Computed properties of RhMn2NiSe8 (C2/m)

RhMn2NiSe8 was built from RhNi3Se8 (P-3m1) by replacing 66.7% of the Ni by Mn in an ordered pattern.

We optimised the atoms and lattice with plane-wave r2SCAN+rVV10, keeping the symmetry. We then ran the hybrid HSE06 on the result. For comparison we relaxed it with rVV10.

Computing times, on virtual CPUs of a shared AMD EPYC server
Method | k-points | One run
r2SCAN+rVV10 | 5×5×7 | 2.7 min on 2 CPUs
rVV10 | 5×5×7 | 2 min on 2 CPUs
r2SCAN | 5×5×7 | 1.7 min on 2 CPUs
HSE06 | 5×5×7 | 5.4 min on 16 CPUs
PBEsol+DMFT (w2dynamics) | 6×6×6 | not given
One run is the wall time to compute the 12-atom cell from scratch, at fixed geometry with those k-points, plus any analysis of its bands, orbitals and charges, which differs between methods. DMFT's k-points and times are for primitive cells, which can have fewer atoms, and one run covers its bands and all the iterations of its loop.

r2SCAN+rVV10 tends to overstate a metal's moments. The formation energy's elemental references include antiferromagnetic fcc Mn. HSE06 tends to make a metal's bands too wide and its moments too large, so a GGA is often nearer to measurement. Bulk RhMn2NiSe8 was computed with parallel spins. At its relaxed geometry under rVV10, the lower of two antiparallel starts ends about 20 meV per magnetic atom lower, so the moment, gap and stability given are not the ground state's.

The crystal is monoclinic (C2/m). Its primitive cell in extended XYZ format, in Å:
12
Lattice="7.1682 -0.0177 -0.0041 -3.5994 6.2343 0 -0.002 -0.0012 5.3293" pbc="T T T"
Mn 1.784 3.108 -0.002
Mn 3.584 -0.009 -0.002
Ni -1.8 3.117 0
Se 3.622 2.091 1.294
Se -0.055 4.124 4.031
Se 1.792 1.034 3.947
Se 1.775 5.181 1.378
Se 5.377 1.08 4.025
Se -1.811 5.136 1.3
Se 3.624 4.117 4.025
Se -0.057 2.098 1.3
Rh 0 0 0

At 0 K, rVV10 finds no imaginary vibration at the zone centre. Its r2SCAN+rVV10 energy of mixing from RhNi3Se8 and RhMn3Se8 in the P-3m1 structure is +17 meV/atom.

Property | r2SCAN+rVV10 | HSE06 | rVV10
Formation energy (eV/atom) | −0.535 | n/a | −0.362
Spin moment per atom (μB) | 0.47 | 0.46 | 0.45
Volume per atom (Å³) | 19.82 | n/a | 20.45
Bulk modulus (GPa) | 48 | n/a | 49

It has no band gap in r2SCAN+rVV10. It has none in HSE06 either. Dynamical mean-field theory (PBEsol+DMFT in w2dynamics; U = 6 eV and J = 0.76 eV on Mn d; U = 8.5 eV and J = 0.93 eV on Ni d; U = 4.5 eV and J = 0.67 eV on Rh d; a static U of 3 eV on Se p) describes the paramagnet at 600 K. Such results depend on U and J, and some true Mott insulators stay metals. The paramagnet is a metal whose carriers scatter strongly off the large moments of Mn, so no mass enhancement is given. It has unscreened d moments of up to 3.1 μB.